Relaxed structures: RhAuIn4

The outermost plane of In on both faces of a (101) film of RhAuIn4 was replaced by Al, Ga or Tl. The film has 12 atoms in its cell. They relaxed, at the in-plane lattice that an earlier step gave it.

A (101) film of RhAuIn4, about 7 Å thick ({111} on the underlying cubic axes), relaxed in PBEsol:
12
Lattice="7.9014 0 0 0 4.497 0 0 0 18.6446" pbc="T T F"
In 7.803 0 6.501
In 4.21 2.249 6.712
Au 1.399 2.249 7.276
Rh 5.375 0 7.628
In 2.765 0 8.341
In 6.684 2.249 8.473
In 1.44 2.249 10.171
In 5.358 0 10.304
Rh 2.749 0 11.016
Au 6.725 2.249 11.368
In 3.913 2.249 11.933
In 0.32 0 12.144

A (101) film of RhAuIn4, about 7 Å thick ({111} on the underlying cubic axes), with Al for the outermost In, relaxed in PBEsol:
12
Lattice="7.9014 0 0 0 4.497 0 0 0 18.643" pbc="T T F"
In 4.19 2.249 6.721
Al 7.822 0 7.076
Au 1.258 2.249 7.298
Rh 5.432 0 7.69
In 2.758 0 8.241
In 6.612 2.249 8.499
In 1.512 2.249 10.144
In 5.365 0 10.402
Rh 2.691 0 10.953
Au 6.866 2.249 11.345
Al 0.302 0 11.567
In 3.933 2.249 11.922

A (101) film of RhAuIn4, about 7 Å thick ({111} on the underlying cubic axes), with Ga for the outermost In, relaxed in PBEsol:
12
Lattice="7.9014 0 0 0 4.497 0 0 0 18.643" pbc="T T F"
In 4.197 2.249 6.684
Ga 7.824 0 6.891
Au 1.328 2.249 7.295
Rh 5.433 0 7.624
In 2.783 0 8.316
In 6.65 2.249 8.479
In 1.474 2.249 10.164
In 5.34 0 10.327
Rh 2.69 0 11.019
Au 6.795 2.249 11.348
Ga 0.3 0 11.752
In 3.926 2.249 11.959

A (101) film of RhAuIn4, about 7 Å thick ({111} on the underlying cubic axes), with Tl for the outermost In, relaxed in PBEsol:
12
Lattice="7.9014 0 0 0 4.497 0 0 0 18.643" pbc="T T F"
Tl 7.778 0 6.267
In 4.181 2.249 6.705
Au 1.428 2.249 7.368
Rh 5.344 0 7.599
In 2.763 0 8.386
In 6.697 2.249 8.412
In 1.426 2.249 10.231
In 5.36 0 10.257
Rh 2.779 0 11.044
Au 6.696 2.249 11.275
In 3.942 2.249 11.938
Tl 0.346 0 12.376
